Relaxed structures from a DFT study of N on O's site in ZrO2 (Pca21)

They can include metastable forms and reference structures, such as a clean host or a free molecule. Learned potentials proposed many of the starting structures, and made any amorphous part.

A periodic cell (NO127Zr64, charge +4, atomic moments summing to 0.8 μB), relaxed in r2SCAN:
192
Lattice="0 10.1442 10.1948 0 10.1442 -10.1948 -10.5722 10.1442 0" pbc="T T T"
O -1.198 10.312 -8.92
O -3.898 15.029 -8.916
O -6.508 15.402 -8.914
O -1.792 12.924 -8.503
O -7.209 18.111 -8.353
Zr -8.08 16.389 -7.66
Zr -0.165 8.931 -7.613
Zr -2.874 11.174 -7.603
Zr -5.454 14.024 -7.64
O -1.424 10.32 -6.357
O -4.044 15.024 -6.373
O -6.696 15.4 -6.374
O -9.325 20.124 -6.374
O -8.765 22.603 -6.065
O -3.354 12.331 -5.873
O -0.747 13.022 -5.95
O -0.701 7.96 -5.824
O -5.99 13.028 -5.825
O -8.634 17.406 -5.836
O -3.357 17.425 -5.846
O -5.985 18.083 -5.803
Zr -2.481 8.935 -5.074
Zr -5.123 11.338 -5.093
Zr -7.752 14.033 -5.117
Zr -2.498 14.015 -5.079
Zr -10.397 16.408 -5.132
Zr -5.115 16.387 -5.093
Zr -7.758 19.056 -5.059
Zr -10.414 21.474 -5.11
O -1.211 5.298 -3.848
O -3.855 9.967 -3.826
O -1.197 10.326 -3.822
O -6.501 10.353 -3.81
O -9.153 15.023 -3.83
O -3.855 15.019 -3.817
O -6.506 15.4 -3.816
O -1.204 15.383 -3.82
O -9.138 20.119 -3.833
O -3.854 20.092 -3.818
O -6.484 20.461 -3.807
O -9.115 25.194 -3.793
O -9.81 22.521 -3.378
O -1.924 7.961 -3.271
O -4.563 12.345 -3.289
O -7.235 13.025 -3.271
O -1.904 12.995 -3.323
O -9.845 17.403 -3.288
O -4.565 17.397 -3.27
O -1.912 18.073 -3.301
O -7.191 23.14 -3.33
O -7.214 18.095 -3.244
Zr -0.106 3.973 -2.671
Zr -2.805 6.282 -2.567
Zr -5.438 8.978 -2.569
Zr -0.142 8.958 -2.556
Zr -8.063 11.328 -2.56
Zr -0.138 14.033 -2.553
Zr -2.804 16.381 -2.552
Zr -8.072 21.456 -2.554
Zr -2.788 11.322 -2.546
Zr -5.451 14.028 -2.546
Zr -8.082 16.403 -2.534
Zr -5.42 19.098 -2.54
O -1.426 5.14 -1.302
O -4.053 9.939 -1.272
O -6.699 10.342 -1.252
O -1.412 10.307 -1.275
O -9.382 14.985 -1.255
O -4.072 15.023 -1.273
O -6.72 15.39 -1.266
O -1.417 15.405 -1.273
O -9.339 20.093 -1.28
O -4.028 20.125 -1.267
O -6.688 20.475 -1.269
O -9.351 25.169 -1.263
O -0.715 13.004 -0.761
O -8.637 22.481 -0.761
O -3.307 22.515 -0.753
O -3.334 7.218 -0.702
O -0.714 7.903 -0.745
O -5.988 7.961 -0.739
O -8.757 12.282 -0.667
O -3.36 12.335 -0.735
O -6.044 12.998 -0.739
O -8.643 17.375 -0.698
O -3.348 17.397 -0.724
O -5.986 18.093 -0.718
O -0.689 18.132 -0.727
O -5.976 23.16 -0.742
O -8.587 27.505 -0.668
O -0.727 2.867 -0.229
Zr -2.684 4.017 -0.086
Zr -10.327 11.006 -0.145
Zr -5.167 6.27 -0.008
Zr -7.7 8.916 0.014
Zr -2.473 8.955 -0.007
Zr -5.106 11.319 -0.008
Zr -7.773 14.008 -0.013
Zr -2.471 14.032 -0.007
Zr -10.418 16.394 0.015
Zr -5.132 16.38 0
Zr -7.758 19.107 -0.022
Zr -2.478 19.064 -0.009
Zr -10.405 21.47 -0.006
Zr -5.114 21.47 -0.005
Zr -7.773 24.164 0.001
Zr -10.398 26.542 -0.01
N -0.574 2.654 1.09
O -1.296 5.248 1.289
O -3.833 9.952 1.279
O -9.138 10.131 1.293
O -6.446 10.294 1.305
O -1.202 10.324 1.266
O -9.173 14.965 1.336
O -3.867 15.012 1.273
O -6.53 15.369 1.274
O -1.208 15.407 1.274
O -9.137 20.084 1.273
O -3.878 20.054 1.279
O -6.492 20.479 1.274
O -9.147 25.174 1.282
O -4.58 7.256 1.806
O -1.923 7.968 1.839
O -4.597 12.329 1.826
O -7.314 12.972 1.778
O -1.921 13.026 1.819
O -4.592 17.376 1.829
O -7.229 18.1 1.812
O -1.94 18.099 1.831
O -9.841 22.483 1.81
O -4.452 22.515 1.788
O -7.178 23.15 1.814
O -9.838 27.593 1.805
O -9.886 17.354 1.85
Zr -2.833 6.303 2.539
Zr -0.143 8.976 2.543
Zr -2.792 11.335 2.533
Zr -5.458 14.023 2.541
Zr -0.154 14.031 2.544
Zr -2.809 16.381 2.537
Zr -5.469 19.071 2.535
Zr -8.087 21.462 2.545
Zr -5.398 8.935 2.57
Zr -7.915 11.254 2.638
Zr -8.067 16.426 2.556
Zr -0.137 4.177 2.742
O -4.051 9.97 3.83
O -1.411 10.352 3.807
O -4.084 15.009 3.823
O -6.725 15.378 3.831
O -1.428 15.4 3.816
O -9.347 20.121 3.818
O -4.062 20.08 3.821
O -6.695 20.479 3.828
O -9.34 25.18 3.818
O -1.411 5.329 3.854
O -6.673 10.293 3.872
O -9.337 15.145 3.913
O -6.063 12.956 4.313
O -0.69 8.005 4.403
O -3.343 12.339 4.385
O -0.692 13.054 4.415
O -3.34 17.39 4.378
O -8.631 17.455 4.372
O -5.995 18.089 4.359
O -8.635 22.484 4.382
Zr -2.483 8.983 5.071
Zr -5.099 11.326 5.109
Zr -7.772 14.032 5.105
Zr -2.483 14.039 5.094
Zr -5.118 16.401 5.089
Zr -7.756 19.127 5.097
Zr -10.406 21.48 5.087
Zr -10.398 16.499 5.187
O -1.239 10.345 6.351
O -3.847 15.032 6.38
O -6.491 15.394 6.37
O -9.152 20.127 6.364
O -4.542 12.344 6.898
O -4.558 17.418 6.915
O -7.204 18.107 6.923
O -1.888 13.059 7.004
O -9.832 17.411 6.967
O -9.887 22.462 7.008
Zr -0.192 8.944 7.572
Zr -2.806 11.34 7.609
Zr -5.464 14.019 7.616
Zr -8.052 16.402 7.665
O -1.367 10.351 8.885
O -4.114 15.061 8.899
O -6.708 15.38 8.924
O -9.257 19.929 8.87

A periodic cell (NO63Zr32, charge +1), relaxed in r2SCAN:
96
Lattice="10.5722 0 0 5.2861 -10.1442 0 5.2861 0 -10.1948" pbc="T T T"
Zr 18.663 -6.264 -10.188
O 14.718 -10.025 -8.965
O 19.957 -9.941 -8.958
O 6.689 -0.059 -8.993
O 11.953 -5.348 -8.885
O 17.272 -5.276 -8.911
O 14.621 -4.903 -8.912
O 9.295 -4.849 -8.923
O 12.03 -0.199 -8.936
O 16.628 -7.932 -8.41
O 8.815 -7.319 -8.363
O 13.955 -7.322 -8.429
O 6.001 -2.856 -8.393
O 11.271 -2.926 -8.383
O 13.93 -2.189 -8.381
O 8.619 -2.151 -8.35
Zr 13.204 -9.075 -7.703
Zr 18.34 -8.968 -7.675
Zr 15.691 -6.264 -7.657
Zr 7.742 -3.875 -7.666
Zr 13.047 -3.894 -7.672
Zr 5.15 -1.158 -7.667
Zr 10.461 -1.22 -7.65
Zr 10.339 -6.15 -7.501
N 11.447 -7.994 -7.185
O 14.495 -9.97 -6.374
O 9.164 -9.942 -6.409
O 6.486 -5.261 -6.368
O 9.141 -4.845 -6.357
O 14.449 -4.847 -6.371
O 6.611 -0.309 -6.392
O 11.816 -0.174 -6.396
O 11.822 -5.224 -6.319
O 12.424 -7.869 -6.054
O 15.084 -7.278 -5.852
O 12.504 -2.859 -5.855
O 7.209 -7.938 -5.842
O 7.242 -2.93 -5.798
O 4.594 -2.157 -5.833
O 9.881 -2.182 -5.811
O 9.822 -7.11 -5.545
Zr 10.713 -8.949 -5.216
Zr 16.03 -8.96 -5.112
Zr 13.418 -6.137 -5.081
Zr 5.462 -3.851 -5.104
Zr 10.736 -3.869 -5.066
Zr 8.088 -1.198 -5.115
Zr 13.38 -1.176 -5.124
Zr 8.037 -6.236 -5.049
O 14.618 -9.953 -3.852
O 9.329 -9.916 -3.861
O 6.683 -0.153 -3.874
O 11.983 -0.182 -3.859
O 6.671 -5.242 -3.789
O 12.008 -5.234 -3.8
O 14.633 -4.871 -3.825
O 9.33 -4.846 -3.797
O 5.98 -7.97 -3.265
O 11.302 -7.93 -3.33
O 13.927 -7.268 -3.344
O 5.996 -2.859 -3.275
O 11.29 -2.882 -3.272
O 3.342 -2.178 -3.296
O 8.617 -2.184 -3.262
O 8.56 -7.211 -3.166
Zr 7.773 -8.971 -2.567
Zr 13.02 -8.948 -2.603
Zr 5.119 -6.267 -2.551
Zr 10.397 -6.263 -2.581
Zr 5.111 -1.158 -2.596
Zr 10.386 -1.198 -2.614
Zr 7.759 -3.891 -2.536
Zr 13.057 -3.872 -2.528
O 9.139 -9.969 -1.291
O 14.43 -9.978 -1.325
O 6.49 -5.276 -1.26
O 11.775 -5.272 -1.267
O 3.845 -4.932 -1.277
O 9.138 -4.886 -1.257
O 1.221 -0.239 -1.341
O 6.502 -0.197 -1.305
O 9.86 -7.284 -0.753
O 4.555 -2.226 -0.761
O 12.522 -7.963 -0.749
O 4.572 -7.295 -0.734
O 1.933 -2.904 -0.71
O 7.209 -2.908 -0.695
O 9.867 -2.193 -0.745
O 7.164 -7.997 -0.647
Zr 5.384 -9.077 -0.174
Zr 10.756 -8.962 -0.037
Zr 8.089 -6.284 -0.017
Zr 5.426 -3.92 -0.009
Zr 10.714 -3.904 -0.015
Zr 2.822 -1.209 -0.022
Zr 8.093 -1.216 -0.022

A periodic cell (NO63Zr32, charge +2, atomic moments summing to 0.7 μB), relaxed in r2SCAN:
96
Lattice="10.5722 0 0 5.2861 -10.1442 0 5.2861 0 -10.1948" pbc="T T T"
Zr 16.013 -3.896 -10.171
O 11.966 -5.182 -8.967
O 14.653 -9.913 -8.876
O 19.945 -9.924 -8.908
O 17.337 -5.24 -8.891
O 14.627 -5.108 -8.906
O 9.321 -4.793 -8.919
O 6.662 -0.187 -8.931
O 12.017 -0.163 -8.909
O 13.049 -7.398 -8.473
O 16.528 -7.905 -8.404
O 8.758 -7.284 -8.409
O 11.283 -2.871 -8.37
O 13.937 -2.234 -8.41
N 11.735 -7.731 -8.289
O 5.969 -2.918 -8.336
O 8.606 -2.097 -8.323
Zr 5.086 -1.199 -7.657
Zr 18.343 -8.946 -7.647
Zr 15.85 -6.184 -7.566
Zr 10.339 -6.1 -7.642
Zr 13.065 -3.906 -7.644
Zr 7.78 -3.82 -7.637
Zr 10.46 -1.199 -7.627
Zr 13.096 -9.264 -7.512
O 9.137 -9.958 -6.377
O 11.819 -5.281 -6.374
O 9.157 -4.867 -6.358
O 14.465 -4.898 -6.367
O 11.807 -0.169 -6.361
O 14.485 -10.058 -6.269
O 6.541 -5.221 -6.339
O 6.493 -0.259 -6.35
O 15.081 -7.343 -5.983
O 7.188 -7.898 -5.877
O 9.868 -7.269 -5.873
O 12.535 -8.038 -5.759
O 7.232 -2.897 -5.779
O 12.523 -2.888 -5.845
O 4.57 -2.189 -5.832
O 9.886 -2.236 -5.81
Zr 16.027 -8.968 -5.089
Zr 10.733 -8.947 -5.094
Zr 8.118 -6.26 -5.075
Zr 13.38 -6.283 -5.105
Zr 5.435 -3.86 -5.07
Zr 10.769 -3.897 -5.079
Zr 13.384 -1.19 -5.092
Zr 8.113 -1.25 -5.013
O 9.364 -9.959 -3.82
O 14.667 -9.968 -3.78
O 6.719 -5.259 -3.826
O 12.022 -5.277 -3.803
O 9.379 -4.896 -3.813
O 14.649 -4.91 -3.824
O 6.718 -0.192 -3.807
O 12.014 -0.183 -3.82
O 11.281 -7.955 -3.264
O 6.017 -7.938 -3.331
O 8.658 -7.261 -3.281
O 13.957 -7.284 -3.307
O 6.004 -2.867 -3.268
O 11.311 -2.886 -3.279
O 3.372 -2.202 -3.271
O 8.672 -2.198 -3.235
Zr 7.78 -8.956 -2.562
Zr 13.055 -8.962 -2.567
Zr 5.128 -6.27 -2.568
Zr 7.766 -3.889 -2.577
Zr 10.431 -6.256 -2.531
Zr 13.066 -3.891 -2.542
Zr 5.131 -1.163 -2.547
Zr 10.444 -1.202 -2.546
O 9.146 -9.942 -1.261
O 14.451 -9.948 -1.263
O 6.505 -5.234 -1.308
O 3.871 -4.89 -1.271
O 9.153 -4.838 -1.28
O 1.231 -0.186 -1.283
O 6.519 -0.18 -1.267
O 11.783 -5.251 -1.245
O 7.148 -7.928 -0.795
O 12.489 -7.925 -0.748
O 4.575 -7.27 -0.735
O 9.786 -7.263 -0.693
O 1.926 -2.88 -0.703
O 7.215 -2.868 -0.744
O 4.567 -2.157 -0.705
O 9.884 -2.178 -0.698
Zr 5.413 -9.012 -0.086
Zr 8.005 -6.184 -0.135
Zr 10.741 -8.945 -0.019
Zr 13.384 -6.246 -0.015
Zr 5.449 -3.853 -0.024
Zr 2.809 -1.178 -0.012
Zr 8.088 -1.188 -0.013

A periodic cell (NO127Zr64, charge +5), relaxed in r2SCAN:
192
Lattice="0 10.1442 10.1948 0 10.1442 -10.1948 -10.5722 10.1442 0" pbc="T T T"
O -1.209 10.369 -8.902
O -3.932 15.034 -8.915
O -6.528 15.402 -8.915
O -1.902 12.97 -8.483
O -7.202 18.101 -8.352
Zr -8.093 16.387 -7.661
Zr -0.164 8.925 -7.59
Zr -5.477 14.025 -7.64
Zr -2.929 11.138 -7.55
O -4.049 15.015 -6.373
O -6.701 15.405 -6.376
O -9.335 20.141 -6.364
O -1.446 10.307 -6.341
O -8.808 22.64 -6.109
O -0.79 13.002 -5.984
O -3.384 12.322 -5.852
O -0.708 7.963 -5.817
O -6.002 13.029 -5.824
O -8.644 17.413 -5.839
O -3.363 17.419 -5.843
O -5.99 18.083 -5.792
Zr -2.494 8.924 -5.052
Zr -5.149 11.343 -5.073
Zr -7.759 14.036 -5.121
Zr -2.515 14.016 -5.072
Zr -10.404 16.408 -5.136
Zr -5.122 16.385 -5.088
Zr -10.431 21.473 -5.103
Zr -7.763 19.052 -5.049
O -1.227 5.31 -3.854
O -3.866 9.971 -3.817
O -6.518 10.349 -3.807
O -1.204 10.325 -3.814
O -9.158 15.031 -3.837
O -3.866 15.016 -3.814
O -6.516 15.401 -3.815
O -1.217 15.378 -3.815
O -9.148 20.121 -3.83
O -3.863 20.089 -3.811
O -6.491 20.462 -3.801
O -9.123 25.198 -3.786
O -9.809 22.533 -3.4
O -1.933 7.965 -3.259
O -4.577 12.342 -3.278
O -7.243 13.027 -3.275
O -1.908 12.988 -3.333
O -9.85 17.403 -3.287
O -4.574 17.398 -3.266
O -1.918 18.071 -3.297
O -7.194 23.132 -3.337
O -7.224 18.096 -3.233
Zr -0.11 3.978 -2.702
Zr -2.816 6.288 -2.573
Zr -5.443 8.982 -2.571
Zr -0.15 8.955 -2.55
Zr -8.06 11.325 -2.574
Zr -2.818 16.378 -2.551
Zr -8.08 21.452 -2.551
Zr -2.795 11.323 -2.537
Zr -5.461 14.031 -2.543
Zr -0.143 14.032 -2.548
Zr -8.088 16.405 -2.532
Zr -5.429 19.1 -2.534
O -1.425 5.108 -1.304
O -4.057 9.93 -1.266
O -1.419 10.302 -1.27
O -4.081 15.028 -1.268
O -6.728 15.391 -1.264
O -1.425 15.411 -1.272
O -9.346 20.088 -1.277
O -4.032 20.138 -1.262
O -6.698 20.475 -1.266
O -9.364 25.168 -1.258
O -6.7 10.344 -1.248
O -9.399 14.964 -1.25
O -0.728 13 -0.766
O -8.649 22.482 -0.768
O -3.33 7.194 -0.685
O -0.721 7.887 -0.743
O -5.984 7.962 -0.746
O -8.797 12.28 -0.66
O -3.371 12.339 -0.734
O -6.061 12.992 -0.744
O -8.655 17.357 -0.688
O -3.355 17.406 -0.722
O -5.993 18.094 -0.71
O -0.691 18.16 -0.709
O -3.291 22.52 -0.73
O -5.978 23.158 -0.743
O -8.588 27.494 -0.652
Zr -10.267 10.953 -0.161
O -0.791 2.824 -0.098
Zr -2.741 4.057 -0.11
Zr -5.191 6.277 -0.001
Zr -7.683 8.897 0.018
Zr -2.479 8.948 -0.003
Zr -5.109 11.318 -0.005
Zr -7.772 14.009 -0.012
Zr -2.479 14.036 -0.003
Zr -10.43 16.383 0.023
Zr -5.142 16.381 0.004
Zr -7.77 19.104 -0.023
Zr -2.495 19.07 -0.019
Zr -10.417 21.467 -0.001
Zr -5.133 21.467 0.005
Zr -7.788 24.162 0.003
Zr -10.409 26.546 -0.01
N -0.784 2.501 1.143
O -1.315 5.201 1.298
O -3.839 9.946 1.284
O -9.133 10.111 1.302
O -6.445 10.285 1.309
O -1.21 10.315 1.269
O -3.877 15.014 1.275
O -6.547 15.368 1.274
O -1.223 15.42 1.275
O -3.9 20.043 1.285
O -9.15 20.074 1.273
O -6.51 20.475 1.275
O -9.163 25.174 1.281
O -9.196 14.916 1.351
O -4.587 7.254 1.811
O -1.925 7.95 1.84
O -4.6 12.331 1.824
O -7.302 12.959 1.761
O -1.926 13.025 1.816
O -4.602 17.372 1.835
O -7.244 18.096 1.813
O -1.95 18.138 1.834
O -9.853 22.483 1.81
O -4.474 22.502 1.804
O -7.191 23.145 1.812
O -9.853 27.59 1.816
O -9.901 17.324 1.856
Zr -2.845 6.3 2.547
Zr -0.15 8.969 2.544
Zr -2.802 11.333 2.533
Zr -5.467 14.02 2.543
Zr -0.167 14.037 2.542
Zr -2.819 16.387 2.536
Zr -5.496 19.061 2.537
Zr -8.104 21.457 2.546
Zr -5.399 8.934 2.58
Zr -7.907 11.26 2.649
Zr -8.075 16.427 2.561
Zr -0.117 4.181 2.785
O -4.06 9.971 3.838
O -1.419 10.351 3.807
O -4.095 15.013 3.82
O -6.74 15.369 3.834
O -1.437 15.404 3.813
O -9.359 20.121 3.817
O -4.091 20.064 3.841
O -6.709 20.479 3.83
O -9.346 25.181 3.818
O -1.405 5.331 3.862
O -6.681 10.287 3.883
O -9.346 15.165 3.934
O -6.087 12.942 4.307
O -0.698 8.012 4.413
O -3.357 12.344 4.382
O -0.701 13.061 4.419
O -3.346 17.389 4.378
O -8.643 17.46 4.372
O -6.01 18.082 4.359
O -8.645 22.486 4.383
Zr -2.498 8.985 5.069
Zr -5.104 11.325 5.117
Zr -7.785 14.03 5.113
Zr -2.496 14.044 5.087
Zr -5.127 16.399 5.088
Zr -7.769 19.125 5.095
Zr -10.416 21.481 5.083
Zr -10.412 16.514 5.206
O -1.255 10.349 6.35
O -3.86 15.033 6.38
O -6.501 15.395 6.37
O -9.166 20.127 6.362
O -4.545 12.349 6.904
O -4.558 17.424 6.909
O -7.209 18.105 6.925
O -1.894 13.063 7.001
O -9.839 17.411 6.983
O -9.89 22.46 7.009
Zr -0.208 8.946 7.563
Zr -2.808 11.342 7.606
Zr -5.484 14.018 7.611
Zr -8.059 16.4 7.672
O -1.353 10.373 8.89
O -4.144 15.08 8.882
O -6.723 15.374 8.927
O -9.235 19.899 8.854

A periodic cell (NO63Zr32, charge +5), relaxed in r2SCAN:
96
Lattice="10.5722 0 0 5.2861 -10.1442 0 5.2861 0 -10.1948" pbc="T T T"
Zr 15.977 -3.916 -10.167
O 14.75 -9.97 -8.966
O 11.901 -5.311 -8.957
O 6.576 -0.107 -8.996
O 19.917 -9.922 -8.935
O 14.582 -5.172 -8.887
O 17.305 -5.237 -8.892
O 9.25 -4.71 -8.926
O 12.039 -0.186 -8.924
O 16.56 -7.9 -8.459
O 8.832 -7.281 -8.456
O 11.258 -2.945 -8.381
O 13.927 -2.257 -8.422
O 13.16 -7.471 -8.295
O 5.942 -2.904 -8.333
O 8.481 -1.87 -8.195
Zr 13.245 -9.613 -7.684
Zr 18.334 -8.94 -7.677
Zr 13.063 -3.931 -7.675
Zr 7.733 -3.768 -7.656
Zr 5.039 -1.2 -7.661
Zr 15.869 -6.212 -7.552
Zr 10.248 -6.014 -7.62
Zr 10.553 -1.252 -7.613
N 12.195 -7.313 -7.451
O 9.111 -9.951 -6.386
O 12.447 -7.962 -6.364
O 6.568 -5.193 -6.361
O 9.166 -4.835 -6.357
O 14.52 -4.822 -6.363
O 6.525 -0.222 -6.374
O 11.814 -0.144 -6.375
O 14.524 -10.06 -6.272
O 11.869 -5.287 -6.343
O 14.993 -7.326 -5.971
O 17.707 -7.837 -5.932
O 9.88 -7.286 -5.921
O 12.517 -2.884 -5.897
O 7.24 -2.882 -5.783
O 9.907 -2.227 -5.802
O 4.585 -2.134 -5.804
Zr 10.61 -9.016 -5.074
Zr 16.04 -8.94 -5.083
Zr 8.118 -6.258 -5.068
Zr 5.481 -3.813 -5.09
Zr 13.353 -1.205 -5.093
Zr 13.495 -6.079 -5.012
Zr 10.773 -3.872 -5.046
Zr 8.127 -1.26 -4.998
O 6.697 -0.161 -3.851
O 9.346 -9.965 -3.823
O 14.651 -9.954 -3.805
O 6.726 -5.263 -3.832
O 12.052 -5.222 -3.775
O 9.4 -4.916 -3.807
O 14.662 -4.867 -3.817
O 12.008 -0.157 -3.84
O 11.373 -7.878 -3.485
O 13.998 -7.291 -3.398
O 6.036 -7.939 -3.302
O 8.691 -7.302 -3.317
O 6.017 -2.873 -3.263
O 11.326 -2.864 -3.292
O 3.356 -2.185 -3.259
O 8.667 -2.211 -3.249
Zr 13.057 -8.95 -2.613
Zr 5.142 -6.28 -2.554
Zr 7.779 -3.907 -2.57
Zr 10.428 -1.206 -2.579
Zr 7.778 -8.959 -2.546
Zr 10.455 -6.273 -2.546
Zr 13.06 -3.852 -2.49
Zr 5.133 -1.192 -2.548
O 9.156 -9.961 -1.289
O 14.429 -9.976 -1.312
O 6.528 -5.274 -1.311
O 3.873 -4.914 -1.277
O 9.15 -4.868 -1.274
O 1.233 -0.221 -1.322
O 6.531 -0.188 -1.304
O 11.764 -5.245 -1.241
O 12.469 -7.891 -0.852
O 4.554 -7.285 -0.771
O 9.772 -7.304 -0.754
O 7.138 -7.973 -0.688
O 1.915 -2.907 -0.66
O 7.199 -2.903 -0.733
O 4.535 -2.2 -0.712
O 9.88 -2.19 -0.716
Zr 5.33 -9.057 -0.183
Zr 10.786 -8.95 -0.071
Zr 8.021 -6.223 -0.145
Zr 5.447 -3.898 -0.055
Zr 2.803 -1.202 -0.094
Zr 13.36 -6.233 -0.027
Zr 8.083 -1.217 -0.038

A periodic cell (NO127Zr64, charge +5), relaxed in r2SCAN:
192
Lattice="0 10.1442 10.1948 0 10.1442 -10.1948 -10.5722 10.1442 0" pbc="T T T"
O -9.286 20.212 -8.984
O -1.237 10.375 -8.949
O -3.888 15.016 -8.92
O -6.544 15.49 -8.911
O -1.706 12.988 -8.42
O -7.37 18.376 -8.196
Zr -0.244 8.936 -7.66
Zr -2.817 11.343 -7.663
Zr -5.467 14.069 -7.653
Zr -8.11 16.435 -7.634
O -1.437 10.337 -6.376
O -4.049 15.036 -6.366
O -6.716 15.411 -6.373
O -9.338 20.073 -6.353
O -6.647 20.367 -6.244
O -0.665 13.024 -5.892
O -3.388 17.454 -5.872
O -0.724 7.971 -5.834
O -3.329 12.351 -5.834
O -5.993 13.042 -5.826
O -8.638 17.38 -5.774
O -5.992 18.045 -5.797
Zr -2.506 8.968 -5.095
Zr -5.13 11.347 -5.113
Zr -7.772 14.043 -5.112
Zr -2.483 14.024 -5.07
Zr -10.429 16.4 -5.112
Zr -5.114 16.367 -5.082
Zr -7.757 18.997 -4.971
Zr -10.537 21.433 -5.042
O -1.228 5.283 -3.82
O -3.873 9.977 -3.821
O -1.235 10.33 -3.811
O -6.518 10.365 -3.826
O -9.172 15.027 -3.838
O -3.843 15.018 -3.798
O -6.511 15.406 -3.81
O -1.19 15.389 -3.815
O -9.161 20.146 -3.83
O -3.869 20.119 -3.824
O -6.495 20.477 -3.773
O -9.11 25.243 -3.779
O -9.764 22.576 -3.474
O -7.161 23.164 -3.354
O -1.935 7.971 -3.273
O -4.586 12.353 -3.267
O -1.881 12.984 -3.321
O -9.85 17.432 -3.286
O -4.575 17.407 -3.27
O -1.942 18.082 -3.295
O -7.253 13.059 -3.237
O -7.214 18.103 -3.203
Zr -0.183 3.89 -2.589
Zr -5.454 8.994 -2.566
Zr -8.096 11.338 -2.573
Zr -8.112 16.39 -2.571
Zr -2.796 6.276 -2.543
Zr -0.164 8.954 -2.529
Zr -2.824 11.339 -2.545
Zr -5.459 14.037 -2.538
Zr -0.138 14.041 -2.547
Zr -2.822 16.403 -2.536
Zr -5.422 19.104 -2.516
Zr -8.07 21.48 -2.548
O -1.416 5.253 -1.272
O -4.073 9.958 -1.273
O -6.722 10.345 -1.276
O -1.435 10.346 -1.279
O -9.359 15.037 -1.305
O -6.728 15.444 -1.264
O -1.435 15.41 -1.275
O -9.35 20.126 -1.287
O -4.063 20.12 -1.265
O -6.71 20.488 -1.251
O -9.37 25.204 -1.26
O -4.1 15.03 -1.242
O -0.72 2.873 -0.754
O -0.729 13.02 -0.768
O -8.667 22.532 -0.803
O -3.362 7.268 -0.703
O -6.039 7.95 -0.712
O -0.721 7.975 -0.717
O -3.384 12.365 -0.743
O -6.1 13.022 -0.691
O -8.661 17.403 -0.718
O -3.39 17.394 -0.704
O -5.985 18.103 -0.693
O -0.729 18.117 -0.734
O -3.354 22.492 -0.745
O -6.002 23.176 -0.74
O -8.642 27.545 -0.679
O -8.721 12.315 -0.647
Zr -10.527 11.235 -0.195
Zr -7.763 8.941 -0.077
Zr -7.86 14.092 -0.138
Zr -2.483 3.895 -0.021
Zr -5.124 6.233 -0.039
Zr -2.491 8.987 0
Zr -5.103 11.36 -0.047
Zr -2.479 14.053 -0.012
Zr -10.429 16.433 -0.023
Zr -5.155 16.39 0.033
Zr -7.763 19.111 -0.011
Zr -2.521 19.094 -0.025
Zr -10.415 21.48 -0.008
Zr -5.131 21.487 0.01
Zr -7.79 24.194 0.007
Zr -10.441 26.551 0.001
O -6.424 10.304 1.245
O -1.322 5.363 1.262
O -3.851 9.993 1.288
O -1.216 10.354 1.269
O -9.243 14.995 1.258
O -3.851 15.042 1.298
O -6.58 15.139 1.32
O -1.226 15.417 1.28
O -9.145 20.097 1.27
O -3.869 20.1 1.28
O -6.504 20.474 1.289
O -9.156 25.204 1.284
O -4.631 7.241 1.798
O -4.71 12.364 1.802
O -1.96 13.04 1.806
O -7.202 18.046 1.799
O -1.967 18.125 1.809
O -9.851 22.505 1.789
O -4.511 22.526 1.811
O -7.195 23.179 1.796
O -9.882 27.577 1.835
O -1.97 8.002 1.853
O -7.96 12.838 1.932
O -9.887 17.377 1.854
O -4.615 17.367 1.86
Zr -2.861 6.301 2.528
Zr -0.173 8.984 2.535
Zr -7.913 10.685 2.534
Zr -2.813 11.354 2.543
Zr -0.158 14.04 2.54
Zr -8.104 16.421 2.544
Zr -2.789 16.412 2.539
Zr -8.096 21.483 2.539
Zr -0.309 4.136 2.595
Zr -5.338 8.897 2.609
Zr -5.313 14.087 2.647
Zr -5.443 19.12 2.55
N -8.938 12.991 2.764
O -1.421 5.322 3.84
O -4.066 10.001 3.846
O -1.445 10.36 3.81
O -1.423 15.421 3.823
O -9.361 20.116 3.81
O -4.063 20.13 3.814
O -6.715 20.495 3.818
O -9.351 25.201 3.804
O -8.69 12.345 3.856
O -9.289 15.021 3.875
O -4.033 15.074 3.857
O -6.643 15.472 3.852
O -3.451 12.425 4.315
O -6.174 12.974 4.257
O -0.695 7.994 4.402
O -0.727 13.037 4.363
O -8.621 17.404 4.369
O -3.349 17.432 4.365
O -5.984 18.156 4.402
O -8.65 22.498 4.365
Zr -2.486 8.977 5.084
Zr -5.126 11.349 5.126
Zr -2.466 14.058 5.102
Zr -5.087 16.492 5.114
Zr -7.772 19.142 5.086
Zr -10.417 21.481 5.08
Zr -7.663 14.229 5.217
Zr -10.4 16.474 5.15
O -1.239 10.344 6.353
O -3.859 15.056 6.383
O -6.489 15.44 6.394
O -9.158 20.117 6.351
O -4.563 12.364 6.888
O -1.937 13.034 6.897
O -9.855 17.423 6.937
O -4.576 17.432 6.942
O -7.231 18.132 6.939
O -9.881 22.461 6.948
Zr -0.192 8.956 7.585
Zr -2.825 11.349 7.617
Zr -5.414 14.036 7.676
Zr -8.08 16.451 7.698
O -1.441 10.315 8.869
O -4.045 15.028 8.922
O -6.705 15.397 8.922
O -9.354 20.064 8.87
